Trigonal V2SnS4Se2 from first principles

V2SnS4Se2 was modelled from V2CrS4Se2 (P3m1) by replacing Cr by Sn.

rev-vdW-DF2: plane-wave DFT (VASP), gave the structure
HSE06: hybrid DFT (VASP), at the rev-vdW-DF2 geometry
rMS-RPBEl: meta-GGA DFT (VASP), at the rev-vdW-DF2 geometry
r2SCAN+rVV10: meta-GGA DFT (VASP), relaxed for itself

Computing times, on virtual CPUs of a shared AMD EPYC server
Method | k-points | One run
rev-vdW-DF2 (VASP) | 12×12×2 | not given
rMS-RPBEl (VASP) | 12×12×2 | not given
r2SCAN+rVV10 (VASP) | 12×12×2 | not given
HSE06 (VASP) | 7×7×1 | not given
PBEsol+DMFT (w2dynamics) | 12×12×2 | 12 min on 8 CPUs
One run is the wall time to compute the 9-atom cell from scratch, at fixed geometry with those k-points, plus any analysis of its bands, orbitals and charges, which differs between methods. DMFT's k-points and times are for primitive cells, which can have fewer atoms, and one run covers its bands and all the iterations of its loop.

An atom moved by 0.9 Å as the cell relaxed, so its bonds may not be those that it was built with. A machine-learned potential finds that this structure, once disturbed, distorts and gains at least 82 meV per atom. The formation energy's elemental references include the S8 molecule. rMS-RPBEl is a regularised meta-GGA “made simple”, meant for molecules on metals. The density of states is a broadened average over interpolated bands, and can be 20% or more from the value at the Fermi level itself. The spins were started parallel, and another order may lie lower. A review of the runs doubts the spin moment per atom and density of states from LDA (GPAW), as the smearing may have much effect on the result.

The crystal is trigonal (P3m1). Its primitive cell in POSCAR format:
V2SnS4Se2
1.0
-1.6159 -2.7989 0
3.2319 0 0
0 0 19.1923
S V Sn Se
4 2 1 2
Direct
0 0 0.583
0 0 0.7353
0.3333 0.6667 0.2806
0.3333 0.6667 0.4311
0 0 0.3556
0.3333 0.6667 0.659
0 0 0.0096
0.3333 0.6667 0.1287
0.3333 0.6667 0.8939

Property | Method and value
Formation energy (eV/atom) | rev-vdW-DF2 gives −0.605
Spin moment per atom (μB) | rev-vdW-DF2 gives 0.13, HSE06 gives 0.29, rMS-RPBEl gives 0.18, r2SCAN+rVV10 gives 0.23
Volume per atom (Å³) | rev-vdW-DF2 gives 19.29
Density of states at E_F (states/eV per atom) | rev-vdW-DF2 gives 0.70, rMS-RPBEl gives 0.51, r2SCAN+rVV10 gives 0.35

It has no band gap in rev-vdW-DF2, and the states at the Fermi level are mainly V d and Se p. LDA in the program GPAW disagrees on the density of states at E_F, giving 0.88 states/eV per atom. Dynamical mean-field theory (PBEsol+DMFT in w2dynamics; U = 4.9 eV and J = 0.64 eV on V d; a static U of 3 eV on S p and 3 eV on Se p) describes the paramagnet at 600 K. Such results depend on U and J, and some true Mott insulators stay metals. The paramagnet is a metal whose quasiparticles are damped, so its mass enhancement is rough. It has a mass enhancement of 1.4 and no large unscreened d moment.